Relaxed structures: BaPdIn

Films of BaPdIn with (001) faces were cut to different thicknesses. Each has the bulk's composition, and bare surfaces. Indices refer to the conventional cell of the ordered crystal (C2/m). The in-plane lattice was held at the bulk's, and all atoms relaxed.

The (001) surface of BaPdIn (C2/m), 5.7 Å film, relaxed in r2SCAN:
6
Lattice="4.7385 0 0 -2.3693 6.3251 0 0 0 16.6504" pbc="T T F"
Ba 2.369 3.831 6.473
In 2.369 0.229 7.411
Pd 0 1.524 7.575
Pd 2.369 2.461 9.075
In 0 3.756 9.24
Ba 0 0.154 10.177

The (001) surface of BaPdIn (C2/m), 5.7 Å film, relaxed in PBEsol:
6
Lattice="4.7236 0 0 -2.3618 6.1992 0 0 0 16.6504" pbc="T T F"
Ba 2.362 3.745 6.499
In 2.362 0.194 7.448
Pd 0 1.487 7.573
Pd 2.362 2.419 9.078
In 0 3.711 9.202
Ba 0 0.16 10.151

The (001) surface of BaPdIn (C2/m), 17.1 Å film, relaxed in r2SCAN:
18
Lattice="4.7385 0 0 -2.3693 6.3251 0 0 0 28.0553" pbc="T T F"
Ba 2.369 3.694 6.298
In 2.369 0.093 7.184
Pd 0 1.385 7.399
Pd 2.369 2.291 8.879
In 0 3.56 9.148
Ba 2.369 6.182 10.043
Ba 2.369 2.802 12.128
In 0 5.41 13.007
Pd 0 0.385 13.302
Pd 2.369 1.26 14.753
In 0 2.56 15.049
Ba 2.369 5.168 15.927
Ba 2.369 1.788 18.013
In 0 4.41 18.907
Pd 2.369 5.679 19.177
Pd 2.369 0.26 20.656
In 0 1.551 20.871
Ba 2.369 4.276 21.758

The (001) surface of BaPdIn (C2/m), 17.1 Å film, relaxed in PBEsol:
18
Lattice="4.7236 0 0 -2.3618 6.1992 0 0 0 28.0553" pbc="T T F"
Ba 2.362 3.726 6.494
In 2.362 0.167 7.412
Pd 0 1.471 7.589
Pd 2.362 2.376 9.04
In 0 3.643 9.316
Ba 2.362 6.159 10.176
Ba 2.362 2.769 12.171
In 0 5.272 13.012
Pd 0 0.372 13.326
Pd 2.362 1.24 14.729
In 0 2.54 15.043
Ba 2.362 5.042 15.884
Ba 2.362 1.652 17.879
In 0 4.168 18.739
Pd 2.362 5.436 19.015
Pd 2.362 0.141 20.467
In 0 1.445 20.644
Ba 2.362 4.085 21.561

The (001) surface of BaPdIn (C2/m), 22.8 Å film, relaxed in r2SCAN:
24
Lattice="4.7385 0 0 -2.3693 6.3251 0 0 0 33.7577" pbc="T T F"
Ba 2.369 3.596 6.198
In 0 6.323 7.081
Pd 0 1.288 7.298
Pd 2.369 2.192 8.78
In 0 3.461 9.051
Ba 2.369 6.089 9.945
Ba 2.369 2.719 12.035
In 0 5.332 12.908
Pd 0 0.31 13.201
Pd 2.369 1.182 14.658
In 0 2.482 14.952
Ba 2.369 5.094 15.828
Ba 2.369 1.706 17.929
In 0 4.318 18.806
Pd 2.369 5.618 19.1
Pd 2.369 0.165 20.557
In 0 1.468 20.85
Ba 2.369 4.081 21.722
Ba 2.369 0.71 23.813
In 0 3.339 24.707
Pd 2.369 4.607 24.978
Pd 0 5.511 26.459
In 0 0.477 26.677
Ba 2.369 3.203 27.559

The (001) surface of BaPdIn (C2/m), 22.8 Å film, relaxed in PBEsol:
24
Lattice="4.7236 0 0 -2.3618 6.1992 0 0 0 33.7577" pbc="T T F"
Ba 2.362 3.45 6.453
In 0 6.098 7.378
Pd 0 1.206 7.548
Pd 2.362 2.112 9.008
In 0 3.387 9.268
Ba 2.362 5.934 10.151
Ba 2.362 2.612 12.146
In 0 5.146 13.017
Pd 0 0.264 13.298
Pd 2.362 1.135 14.72
In 0 2.448 15.006
Ba 2.362 4.99 15.878
Ba 2.362 1.675 17.879
In 0 4.216 18.752
Pd 2.362 5.529 19.038
Pd 2.362 0.201 20.46
In 0 1.518 20.741
Ba 2.362 4.052 21.612
Ba 2.362 0.73 23.607
In 0 3.277 24.49
Pd 2.362 4.552 24.75
Pd 0 5.458 26.209
In 0 0.566 26.38
Ba 2.362 3.215 27.305
